Relaxed structures: PdAu2In

One point defect at a time was put into PdAu2In: Pd vacancy; In vacancy. The perfect cell has 32 atoms. Its lattice was held, and the atoms relaxed.

PdAu2In (P4/mmm), relaxed in r2SCAN:
{"group": "P4/mmm", "cell": {"a": 4.11, "c": 4.132}, "sites": [["Au", "2e", 0, 0.5, 0.5], ["In", "1c", 0.5, 0.5, 0], ["Pd", "1a", 0, 0, 0]]}

PdAu2In (P4/mmm), relaxed in r2SCAN+SOC:
{"group": "P4/mmm", "cell": {"a": 4.102, "c": 4.123}, "sites": [["Au", "2e", 0, 0.5, 0.5], ["In", "1c", 0.5, 0.5, 0], ["Pd", "1a", 0, 0, 0]]}

A neutral Pd vacancy in PdAu2In (P4/mmm), 32-atom cell, relaxed in r2SCAN:
{"group": "I4/mmm", "cell": {"a": 11.624, "c": 8.264}, "sites": [["Au", "16k", 0.1252, 0.3748, 0.25], ["Au", "16m", 0.1239, 0.1239, 0.2514], ["In", "8i", 0, 0.2442, 0], ["In", "8j", 0, 0.2503, 0.5], ["Pd", "2b", 0, 0, 0.5], ["Pd", "4c", 0, 0.5, 0], ["Pd", "8h", 0.2449, 0.2449, 0]]}

A neutral Pd vacancy in PdAu2In (P4/mmm), 32-atom cell, relaxed in PBEsol:
{"group": "I4/mmm", "cell": {"a": 11.529, "c": 8.197}, "sites": [["Au", "16k", 0.1252, 0.3748, 0.25], ["Au", "16m", 0.1241, 0.1241, 0.2517], ["In", "8i", 0, 0.2441, 0], ["In", "8j", 0, 0.2503, 0.5], ["Pd", "2b", 0, 0, 0.5], ["Pd", "4c", 0, 0.5, 0], ["Pd", "8h", 0.2456, 0.2456, 0]]}

A neutral Pd vacancy in PdAu2In (P4/mmm), 32-atom cell, relaxed in r2SCAN+SOC:
{"group": "I4/mmm", "cell": {"a": 11.602, "c": 8.246}, "sites": [["Au", "16k", 0.1252, 0.3748, 0.25], ["Au", "16m", 0.124, 0.124, 0.2516], ["In", "8i", 0, 0.2438, 0], ["In", "8j", 0, 0.2504, 0.5], ["Pd", "2b", 0, 0, 0.5], ["Pd", "4c", 0, 0.5, 0], ["Pd", "8h", 0.2452, 0.2452, 0]]}

A neutral In vacancy in PdAu2In (P4/mmm), 32-atom cell, relaxed in r2SCAN:
{"group": "I4/mmm", "cell": {"a": 11.624, "c": 8.264}, "sites": [["Au", "16k", 0.1264, 0.3736, 0.25], ["Au", "16m", 0.1211, 0.1211, 0.2393], ["In", "2b", 0, 0, 0.5], ["In", "4c", 0, 0.5, 0], ["In", "8h", 0.2489, 0.2489, 0.5], ["Pd", "8i", 0, 0.254, 0], ["Pd", "8j", 0, 0.2486, 0.5]]}

A neutral In vacancy in PdAu2In (P4/mmm), 32-atom cell, relaxed in PBEsol:
{"group": "I4/mmm", "cell": {"a": 11.529, "c": 8.197}, "sites": [["Au", "16k", 0.1263, 0.3737, 0.25], ["Au", "16m", 0.1213, 0.1213, 0.2391], ["In", "2b", 0, 0, 0.5], ["In", "4c", 0, 0.5, 0], ["In", "8h", 0.2484, 0.2484, 0.5], ["Pd", "8i", 0, 0.2531, 0], ["Pd", "8j", 0, 0.2483, 0.5]]}

A neutral In vacancy in PdAu2In (P4/mmm), 32-atom cell, relaxed in r2SCAN+SOC:
{"group": "I4/mmm", "cell": {"a": 11.602, "c": 8.246}, "sites": [["Au", "16k", 0.1264, 0.3736, 0.25], ["Au", "16m", 0.1211, 0.1211, 0.2399], ["In", "2b", 0, 0, 0.5], ["In", "4c", 0, 0.5, 0], ["In", "8h", 0.2491, 0.2491, 0.5], ["Pd", "8i", 0, 0.2532, 0], ["Pd", "8j", 0, 0.249, 0.5]]}
